Relaxed structures: ZnSnP2

In ZnSnP2, one Zn atom in 8 was replaced by Al or Au. All runs used one cell of 32 atoms, in which the atoms and the lattice relaxed.

ZnSnP2 (I-42d), relaxed in LDA (GPAW):
{"group": "I-42d", "cell": {"a": 5.571, "c": 11.146}, "sites": [["P", "8d", 0.2244, 0.25, 0.125], ["Sn", "4b", 0, 0, 0.5], ["Zn", "4a", 0, 0, 0]]}

Au substituting for Zn in ZnSnP2 (I-42d), 1 in 8, relaxed in LDA (GPAW):
{"group": "I-4", "cell": {"a": 7.863, "c": 22.496}, "sites": [["Au", "2d", 0, 0.5, 0.75], ["P", "8g", 0.012, 0.7645, 0.5632], ["P", "8g", 0.0121, 0.2628, 0.3121], ["P", "8g", 0.0135, 0.7606, 0.0612], ["P", "8g", 0.0157, 0.2601, 0.8148], ["Sn", "4e", 0, 0, 0.2492], ["Sn", "4f", 0, 0.5, 0.5018], ["Sn", "8g", 0.2477, 0.25, 0.1248], ["Zn", "2a", 0, 0, 0], ["Zn", "2b", 0, 0, 0.5], ["Zn", "2c", 0, 0.5, 0.25], ["Zn", "8g", 0.2463, 0.2514, 0.3759]]}
